Relaxed structures: TiSi

Films of TiSi with (100) faces were cut to different thicknesses. Each has the bulk's composition, and bare surfaces. The in-plane lattice was held at the bulk's, and all atoms relaxed.

The (100) surface of TiSi (Pnma), 16.3 Å film, relaxed in PBE (VASP):
20
Lattice="3.647 0 0 0 5.0064 0 0 0 28.3661" pbc="T T F"
Ti 0.912 0.558 6.835
Si 0.912 3.122 7.156
Si 2.735 1.811 7.943
Ti 2.735 4.382 8.787
Ti 0.912 1.848 9.763
Si 0.912 4.277 10.616
Si 2.735 0.717 11.201
Ti 2.735 3.137 12.063
Ti 0.912 0.647 13.035
Si 0.912 3.231 13.889
Si 2.735 1.776 14.477
Ti 2.735 4.359 15.331
Ti 0.912 1.87 16.303
Si 0.912 4.289 17.165
Si 2.735 0.73 17.75
Ti 2.735 3.158 18.603
Ti 0.912 0.625 19.58
Si 0.912 3.196 20.423
Si 2.735 1.885 21.21
Ti 2.735 4.449 21.531
